Hexagonal WVS4 from first principles

The starting structure is that of WS2 (P6_3/mmc), with 1/2 of the W replaced by V in one ordered arrangement.

Method
We optimised the atoms and lattice with plane-wave PBE+D3(BJ) in VASP, keeping the symmetry. We then ran r2SCAN (our DFT code) and LDA (our DFT code) on the result.

Computing times, on virtual CPUs of a shared Intel Xeon (Granite Rapids) server
Method | k-points | One run
PBE+D3(BJ) (VASP) | 15×15×4 | not given
LDA (our DFT code) | 15×15×4 | 3.3 min on 1 CPU
r2SCAN (our DFT code) | 15×15×4 | 2.8 min on 2 CPUs
HSE06 (our DFT code) | 8×8×2 | 4 min on 2 CPUs
One run is the wall time to compute the 6-atom cell from scratch, at fixed geometry with those k-points, plus any analysis of its bands, orbitals and charges, which differs between methods.

The density of states is a broadened average over interpolated bands, and can be 20% or more from the value at the Fermi level itself. The formation energy's elemental references include the S8 molecule. Bulk WVS4 was computed with parallel spins. At its relaxed geometry under PBE+D3(BJ), the lower of two antiparallel starts ends within 15 meV per magnetic atom, so the true order is left open.

Structure
The crystal is hexagonal, P-6m2 (No. 187), with a = 3.147 Å, c = 11.855 Å. Its sites are S 2i (2/3, 1/3, 0.3671), 2g (0, 0, 0.1248); V 1e (2/3, 1/3, 0); W 1b (0, 0, 1/2).

Properties
Method | Formation energy (eV/atom) | Spin moment per atom (μB) | Volume per atom (Å³) | Density of states at E_F (states/eV per atom)
PBE+D3(BJ) | −0.969 | 0.13 | 16.94 | 0.30
r2SCAN | n/a | 0.16 | n/a | 0.14
LDA | n/a | 0.00 | n/a | 0.51

It has no band gap in PBE+D3(BJ), and the states at the Fermi level are mainly V d.